Magnetic moments of Li3CuCr2F12 (P-3)

The starting structure is that of Li2MnF6 (P-3), with Mn replaced by Cr, and the Li on one of its sites replaced by Cu.

VASP relaxed the atoms and the lattice in PBE+U, with PBE PAW potentials (Li_sv, F, Cr_pv, Cu), a 520 eV cutoff, Gaussian smearing of 0.05 eV, U = 3.7 eV on Cr d and 5×5×3 k-points along the computed cell's own vectors. r2SCAN was run once at that geometry, with no U, from the same starting spins. Its potential for Cr has the 3p shell in the core. The spins are collinear and spin–orbit coupling is left out, so no moment has an orbital part. An atom's moment is the part within a sphere round it, so the atoms' moments needn't add up to the cell's. In a test, such moments on V to Ni lay typically 0.2 to 0.4 μB from measured ordered moments. In a test, a search of spin orders like the one below ended with antiparallel spins for three in four known antiferromagnets, and with parallel ones for seven in eight ferromagnets.

Computing times, on virtual CPUs of a shared Intel Xeon server
Method | k-points | Work | Runs | Total CPU time
PBE+U (VASP) | 5×5×3 | 1 cell of 18 atoms, relaxed | 13 | 3.2 h
r2SCAN (VASP) | 5×5×3 | 1 cell of 18 atoms, fixed geometry | 1 | 41 min
A total includes any relaxation, mostly from another method's geometry, and further runs for band edges, spin states, other properties or references, whose cells and meshes can differ.

The PBE+U formation energy is against the pure elements, each relaxed by the same method but with no U on Cr. It includes the fitted corrections of Wang et al. (2021) that the Materials Project uses: −0.462 eV for each F and −1.999 eV for each Cr. In a test on known compounds, such values lay typically 0.05 eV per atom from measured enthalpies, and over 0.18 in one case of ten. It doesn't show whether the crystal is stable against other compounds.

The crystal is trigonal, P-3 (No. 147), with a = 5.051 Å, c = 8.942 Å. These and the sites are of the conventional cell, and the computed one has 18 atoms.

Element | Site | Position | Spin moment in PBE+U (μB) | Spin moment in r2SCAN (μB)
Li | 2d | 1/3, 2/3, 0.2202 | 0.00 | 0.00
Li | 1a | 0, 0, 0 | 0.00 | 0.00
F | 6g | 0.0143, 0.3388, 0.6235 | −0.09 | −0.07
F | 6g | 0.3580, 0.0197, 0.1372 | −0.01 | 0.01
Cr | 2d | 2/3, 1/3, 0.2548 | 2.73 | 2.60
Cu | 1b | 0, 0, 1/2 | −0.93 | −0.95

Property | Method and value
Net spin moment of the 18-atom cell | PBE+U gives 4.00 μB, r2SCAN gives 4.00 μB
Formation energy | PBE+U gives −2.788 eV/atom
Volume | PBE+U gives 10.97 Å³ per atom

In PBE+U the state given has antiparallel spins that don't cancel, and a gap at the computed k-points. Its spins started with sizes of 4 μB on Cr and 1 μB on Cu. The crystal was first relaxed from a start with parallel spins, and two other patterns of signs were then tried at that geometry. The lower lay 90 meV per atom of Cr or Cu below the first state, so it was relaxed in its turn and is the one given. The first had parallel spins, with a net moment of 6.83 μB for this cell. An order that wasn't tried may lie lower. The relaxation kept the symmetry of the atoms and their starting spins. Any distortions of under 0.02 Å were then averaged out.